Crystal record: LaZrZnCd (I4/mmm)

This crystal was modelled from YZrZn2 (P4/mmm) by replacing 50% of the Zn by Cd in an ordered pattern, then replacing Y by La.

r2SCAN: meta-GGA DFT (our DFT code), gave the structure
HSE06: hybrid DFT (our DFT code), relaxed for itself
PBEsol: plane-wave DFT (our DFT code), relaxed for itself
WC: all-electron DFT with the Wu-Cohen GGA (FLEUR), at the r2SCAN geometry

Computing times, on virtual CPUs of a shared AMD EPYC server
Method | k-points | One run
r2SCAN (our DFT code) | 8×8×8 | 69 s on 1 CPU
PBEsol (our DFT code) | 8×8×8 | 47 s on 1 CPU
WC (FLEUR) | 8×8×8 | not given
r2SCAN+SOC (our DFT code) | 8×8×8 | 75 s on 2 CPUs
HSE06 (our DFT code) | 7×7×7 | 39 s on 8 CPUs
One run is the wall time to compute the 8-atom cell from scratch, at fixed geometry with those k-points, plus any analysis of its bands, orbitals and charges, which differs between methods.

HSE06 tends to make a metal's bands too wide and its moments too large, so a GGA is often nearer to measurement. The density of states is a broadened average over interpolated bands, and can be 20% or more from the value at the Fermi level itself.

Tetragonal, I4/mmm (No. 139), with a = 5.018 Å, c = 15.111 Å
Cd 4e (0, 0, 0.1440)
Zn 4e (0, 0, 0.3505)
La 4c (0, 1/2, 0)
Zr 4d (0, 1/2, 1/4)

Property | Method and value
Formation energy (eV/atom) | r2SCAN gives −0.203, HSE06 gives −0.193, PBEsol gives −0.174
Volume per atom (Å³) | r2SCAN gives 23.78, HSE06 gives 24.04, PBEsol gives 22.85
Bulk modulus (GPa) | PBEsol gives 73
Density of states at E_F (states/eV per atom) | r2SCAN gives 0.86, HSE06 gives 0.68, PBEsol gives 0.92, WC gives 0.94
Shear modulus (GPa) | PBEsol gives 22
Debye temperature from elasticity (K) | PBEsol gives 205
Highest phonon at Γ (cm⁻¹) | r2SCAN gives 185, HSE06 gives 181, PBEsol gives 189

It has no band gap in r2SCAN, and the states at the Fermi level are mainly La d and Zr d. It has none in HSE06 either. The machine-learned potential PET-MAD-S 1.6 has no result, as it relaxes the crystal to another structure.

At 0 K, r2SCAN finds no imaginary vibration at the zone centre.